Relaxed structures from a DFT study of Sn on Ga's site in GaN (P63mc)

They can include metastable forms, forms that only their symmetry keeps from distorting, and reference structures, such as a clean host or a free molecule. Many lattices were held, and may come from another functional.

A supercell with the defect (35 Ga, 36 N and 1 Sn atoms, charge +1), relaxed in r2SCAN:
72
Lattice="9.567 0 0 4.7835 8.2853 0 0 0 10.3854" pbc="T T T"
Ga 3.233 1.851 0.008
Ga 6.339 1.851 0.008
Ga 4.786 4.605 0
Ga 7.949 4.638 0.008
Ga 11.191 4.638 0.008
Ga 6.395 7.328 0.008
Ga 12.744 7.328 0.008
Ga 9.57 7.367 0.003
N 3.184 1.839 1.957
N 6.377 1.839 1.957
N 9.564 1.838 2.047
N 4.781 4.6 1.952
N 7.971 4.599 1.957
N 11.157 4.599 1.957
N 6.374 7.364 1.957
N 9.564 7.362 1.954
N 12.754 7.364 1.957
Ga 1.623 0.9 2.639
Ga 4.781 0.915 2.601
Ga 7.938 0.9 2.639
Ga 3.19 3.682 2.601
Ga 6.372 3.682 2.601
Ga 9.564 3.716 2.639
Ga 4.781 6.437 2.601
Ga 7.973 6.444 2.602
Ga 11.155 6.444 2.602
N 1.6 0.921 4.576
N 4.786 0.922 4.55
N 7.972 0.921 4.576
N 3.193 3.686 4.551
N 6.379 3.686 4.551
N 9.57 3.688 4.576
N 4.786 6.444 4.551
N 7.976 6.447 4.55
N 11.163 6.447 4.55
Ga 3.201 1.85 5.192
Ga 6.371 1.85 5.192
Ga 9.57 1.844 5.2
Ga 4.786 4.605 5.193
Ga 7.965 4.611 5.192
Ga 11.174 4.611 5.192
Ga 6.38 7.356 5.192
Ga 9.57 7.367 5.191
Ga 12.759 7.356 5.192
N 3.195 1.844 7.144
N 6.367 1.844 7.144
N 7.961 4.605 7.144
N 11.167 4.605 7.144
N 6.375 7.352 7.144
N 9.564 7.362 7.147
N 12.754 7.352 7.144
N 9.564 1.839 7.175
N 4.781 4.6 7.15
Ga 1.615 0.905 7.737
Ga 7.947 0.905 7.737
Ga 9.564 3.707 7.737
Ga 4.781 0.916 7.781
Ga 3.189 3.682 7.785
Ga 6.372 3.682 7.785
Ga 4.781 6.438 7.785
Ga 7.972 6.443 7.781
Ga 11.156 6.443 7.781
N 1.673 0.879 9.711
N 4.786 0.916 9.738
N 7.899 0.879 9.711
N 3.189 3.683 9.746
N 6.384 3.683 9.746
N 9.57 3.772 9.712
N 4.786 6.45 9.746
N 7.981 6.45 9.738
N 11.158 6.45 9.738
Sn 9.57 1.844 10.379

A supercell with the defect (95 Ga, 96 N and 1 Sn atoms, charge +1), relaxed in r2SCAN:
192
Lattice="12.756 0 0 6.378 11.047 0 0 0 15.5782" pbc="T T T"
Ga 3.243 1.848 0.007
Ga 6.379 1.843 0
Ga 9.515 1.848 0.007
Ga 4.79 4.607 0
Ga 7.967 4.607 0
Ga 11.129 4.647 0.007
Ga 14.383 4.647 0.007
Ga 6.378 7.358 0
Ga 9.566 7.364 0
Ga 12.757 7.373 0.001
Ga 15.947 7.365 0
Ga 7.994 10.077 0.007
Ga 11.169 10.123 0.001
Ga 14.345 10.124 0
Ga 17.52 10.078 0.007
N 3.188 1.84 1.957
N 6.377 1.841 1.955
N 9.567 1.84 1.957
N 12.756 1.84 2.045
N 4.782 4.601 1.954
N 7.973 4.601 1.954
N 11.161 4.602 1.957
N 14.349 4.602 1.957
N 6.377 7.365 1.955
N 9.566 7.363 1.955
N 12.755 7.363 1.955
N 15.945 7.363 1.955
N 7.972 10.126 1.957
N 11.16 10.126 1.955
N 14.351 10.126 1.955
N 17.539 10.126 1.957
Ga 1.628 0.9 2.639
Ga 4.79 0.917 2.603
Ga 7.965 0.917 2.603
Ga 11.127 0.9 2.639
Ga 3.192 3.684 2.606
Ga 6.377 3.682 2.599
Ga 9.562 3.684 2.606
Ga 12.755 3.721 2.639
Ga 4.784 6.443 2.599
Ga 7.971 6.443 2.599
Ga 11.16 6.451 2.603
Ga 14.351 6.451 2.603
Ga 6.378 9.2 2.606
Ga 9.572 9.2 2.604
Ga 12.756 9.205 2.599
Ga 15.939 9.2 2.603
N 1.599 0.919 4.573
N 4.784 0.921 4.555
N 7.974 0.921 4.554
N 11.159 0.919 4.573
N 3.189 3.682 4.557
N 6.379 3.683 4.552
N 9.569 3.682 4.557
N 12.757 3.687 4.573
N 4.784 6.444 4.552
N 7.973 6.444 4.552
N 11.162 6.444 4.555
N 14.351 6.444 4.555
N 6.379 9.207 4.557
N 9.568 9.206 4.555
N 12.757 9.206 4.552
N 15.946 9.206 4.555
Ga 3.196 1.844 5.207
Ga 6.379 1.843 5.195
Ga 9.562 1.844 5.207
Ga 12.757 1.841 5.208
Ga 4.786 4.604 5.195
Ga 7.971 4.604 5.195
Ga 11.157 4.607 5.207
Ga 14.356 4.607 5.206
Ga 6.379 7.363 5.195
Ga 9.567 7.364 5.195
Ga 12.757 7.366 5.196
Ga 15.947 7.364 5.195
Ga 7.974 10.12 5.207
Ga 11.164 10.126 5.196
Ga 14.35 10.126 5.196
Ga 17.539 10.12 5.207
N 6.377 1.841 7.149
N 4.783 4.603 7.148
N 7.971 4.603 7.148
N 6.377 7.363 7.148
N 9.566 7.364 7.149
N 12.755 7.365 7.149
N 15.945 7.364 7.149
N 11.161 10.126 7.149
N 14.349 10.126 7.149
N 3.189 1.841 7.157
N 9.566 1.841 7.157
N 12.755 1.841 7.159
N 11.16 4.603 7.157
N 14.35 4.603 7.157
N 7.972 10.125 7.157
N 17.539 10.125 7.157
Ga 1.595 0.92 7.795
Ga 4.786 0.919 7.789
Ga 7.969 0.919 7.789
Ga 11.16 0.92 7.795
Ga 3.192 3.684 7.79
Ga 6.377 3.682 7.788
Ga 9.563 3.684 7.79
Ga 12.755 3.683 7.795
Ga 4.783 6.443 7.788
Ga 7.971 6.443 7.788
Ga 11.161 6.447 7.789
Ga 14.35 6.447 7.789
Ga 6.377 9.201 7.79
Ga 9.569 9.204 7.789
Ga 12.755 9.205 7.788
Ga 15.942 9.204 7.789
N 4.786 0.92 9.744
N 7.971 0.92 9.744
N 3.192 3.685 9.745
N 6.378 3.684 9.745
N 9.565 3.685 9.745
N 4.784 6.445 9.745
N 7.973 6.445 9.745
N 11.162 6.448 9.744
N 14.351 6.448 9.744
N 6.379 9.203 9.745
N 9.57 9.205 9.744
N 12.757 9.207 9.744
N 15.943 9.205 9.744
N 1.595 0.921 9.755
N 11.162 0.921 9.755
N 12.756 3.683 9.755
Ga 3.197 1.845 10.374
Ga 6.379 1.843 10.38
Ga 9.56 1.845 10.374
Ga 12.757 1.842 10.384
Ga 4.786 4.605 10.383
Ga 7.97 4.605 10.382
Ga 11.156 4.609 10.374
Ga 14.357 4.609 10.374
Ga 6.378 7.362 10.383
Ga 9.566 7.365 10.38
Ga 12.756 7.367 10.381
Ga 15.947 7.365 10.38
Ga 7.974 10.119 10.374
Ga 11.164 10.127 10.381
Ga 14.35 10.127 10.381
Ga 17.539 10.119 10.374
N 3.198 1.845 12.334
N 6.377 1.843 12.338
N 9.556 1.845 12.334
N 4.783 4.603 12.341
N 7.97 4.603 12.341
N 11.152 4.609 12.334
N 14.358 4.609 12.334
N 6.377 7.363 12.341
N 9.564 7.363 12.337
N 12.755 7.365 12.339
N 15.946 7.363 12.338
N 7.973 10.115 12.334
N 11.161 10.126 12.339
N 14.349 10.126 12.339
N 17.537 10.115 12.334
N 12.755 1.841 12.368
Ga 1.62 0.905 12.928
Ga 11.135 0.905 12.928
Ga 12.755 3.712 12.928
Ga 4.79 0.918 12.973
Ga 7.964 0.918 12.973
Ga 3.192 3.684 12.974
Ga 6.377 3.682 12.977
Ga 9.562 3.685 12.974
Ga 4.783 6.443 12.977
Ga 7.971 6.443 12.977
Ga 11.159 6.452 12.973
Ga 14.351 6.452 12.973
Ga 6.377 9.2 12.974
Ga 9.572 9.2 12.973
Ga 12.755 9.206 12.977
Ga 15.938 9.2 12.973
N 1.675 0.873 14.905
N 4.798 0.915 14.932
N 7.96 0.916 14.932
N 11.084 0.875 14.905
N 3.187 3.681 14.937
N 6.379 3.682 14.936
N 9.57 3.682 14.937
N 12.756 3.776 14.905
N 4.783 6.445 14.936
N 7.974 6.445 14.936
N 11.161 6.459 14.932
N 14.353 6.459 14.932
N 6.379 9.208 14.937
N 9.58 9.198 14.931
N 12.757 9.207 14.934
N 15.934 9.198 14.931
Sn 12.758 1.842 15.568

A supercell with the defect (35 Ga, 36 N and 1 Sn atoms, charge +1), relaxed in HSE06 with r2SCAN's correction to the forces for the k-mesh:
72
Lattice="9.5511 0 0 4.7755 8.2715 0 0 0 10.3603" pbc="T T T"
Ga 3.227 1.847 0.007
Ga 6.329 1.847 0.007
Ga 4.778 4.598 0
Ga 7.935 4.629 0.007
Ga 11.172 4.629 0.007
Ga 6.384 7.316 0.007
Ga 12.723 7.316 0.007
Ga 9.553 7.355 0.002
N 4.773 4.593 1.948
N 3.179 1.835 1.953
N 6.367 1.835 1.953
N 9.548 1.836 2.037
N 7.958 4.591 1.953
N 11.139 4.591 1.953
N 9.548 7.35 1.95
N 6.364 7.352 1.953
N 12.733 7.352 1.953
Ga 1.621 0.899 2.631
Ga 4.773 0.913 2.595
Ga 7.926 0.899 2.631
Ga 3.185 3.676 2.594
Ga 6.361 3.676 2.594
Ga 9.549 3.71 2.631
Ga 4.773 6.427 2.594
Ga 7.96 6.433 2.595
Ga 11.137 6.433 2.595
N 4.778 0.92 4.54
N 3.188 3.679 4.541
N 6.369 3.679 4.541
N 4.778 6.434 4.541
N 7.963 6.436 4.54
N 11.145 6.436 4.54
N 1.597 0.92 4.565
N 7.959 0.92 4.565
N 9.554 3.682 4.565
Ga 3.195 1.846 5.178
Ga 6.36 1.846 5.178
Ga 9.553 1.84 5.186
Ga 4.778 4.597 5.18
Ga 7.952 4.603 5.178
Ga 11.155 4.603 5.178
Ga 6.369 7.344 5.178
Ga 12.737 7.343 5.178
Ga 9.553 7.355 5.178
N 3.189 1.841 7.128
N 6.357 1.84 7.128
N 4.773 4.593 7.134
N 7.949 4.597 7.128
N 11.148 4.597 7.128
N 6.364 7.341 7.128
N 9.548 7.35 7.131
N 12.732 7.341 7.128
N 9.548 1.836 7.159
Ga 1.612 0.904 7.718
Ga 7.934 0.904 7.718
Ga 9.549 3.7 7.718
Ga 4.773 0.914 7.761
Ga 3.184 3.676 7.765
Ga 6.362 3.676 7.765
Ga 4.773 6.428 7.765
Ga 7.959 6.433 7.761
Ga 11.138 6.433 7.761
N 1.666 0.881 9.691
N 4.778 0.915 9.716
N 7.89 0.88 9.691
N 3.183 3.677 9.723
N 6.373 3.677 9.723
N 9.554 3.76 9.691
N 4.778 6.439 9.723
N 7.968 6.439 9.716
N 11.14 6.439 9.716
Sn 9.553 1.84 10.352

A supercell with the defect (35 Ga, 36 N and 1 Sn atoms, charge +1), relaxed in PBEsol with r2SCAN's correction to the forces for the k-mesh:
72
Lattice="9.5416 0 0 4.7708 8.2633 0 0 0 10.3637" pbc="T T T"
Ga 3.225 1.846 0.009
Ga 6.323 1.847 0.009
Ga 4.773 4.593 0.001
Ga 7.927 4.625 0.009
Ga 11.162 4.626 0.009
Ga 6.378 7.308 0.009
Ga 9.544 7.348 0.004
Ga 12.711 7.308 0.009
N 4.768 4.588 1.948
N 9.539 7.342 1.95
N 3.176 1.833 1.953
N 6.36 1.834 1.953
N 9.539 1.833 2.047
N 7.949 4.586 1.953
N 11.128 4.586 1.953
N 6.357 7.344 1.953
N 12.72 7.344 1.953
Ga 1.62 0.897 2.633
Ga 4.768 0.912 2.597
Ga 7.916 0.897 2.633
Ga 3.181 3.672 2.596
Ga 6.354 3.673 2.597
Ga 9.538 3.707 2.633
Ga 4.768 6.42 2.597
Ga 7.952 6.427 2.597
Ga 11.126 6.427 2.597
N 4.774 0.919 4.54
N 3.185 3.676 4.541
N 6.362 3.676 4.541
N 4.774 6.427 4.541
N 7.956 6.43 4.54
N 11.134 6.43 4.54
N 1.597 0.919 4.566
N 7.951 0.919 4.566
N 9.545 3.679 4.566
Ga 3.193 1.845 5.181
Ga 6.354 1.845 5.181
Ga 9.544 1.839 5.188
Ga 4.773 4.593 5.183
Ga 7.944 4.599 5.181
Ga 11.145 4.599 5.181
Ga 6.364 7.336 5.181
Ga 9.544 7.348 5.181
Ga 12.725 7.336 5.181
N 3.186 1.839 7.129
N 6.35 1.839 7.129
N 4.768 4.588 7.135
N 7.939 4.593 7.129
N 11.138 4.593 7.129
N 6.358 7.332 7.129
N 9.539 7.342 7.132
N 12.72 7.332 7.129
N 9.539 1.833 7.159
Ga 1.61 0.902 7.72
Ga 7.926 0.903 7.72
Ga 9.539 3.696 7.72
Ga 4.768 0.913 7.765
Ga 3.18 3.672 7.769
Ga 6.355 3.672 7.769
Ga 4.768 6.421 7.769
Ga 7.951 6.426 7.765
Ga 11.127 6.426 7.765
N 1.673 0.874 9.688
N 4.774 0.914 9.717
N 7.876 0.875 9.688
N 3.181 3.673 9.725
N 6.367 3.674 9.725
N 9.544 3.767 9.689
N 4.774 6.432 9.725
N 7.961 6.433 9.717
N 11.129 6.433 9.717
Sn 9.545 1.839 10.357
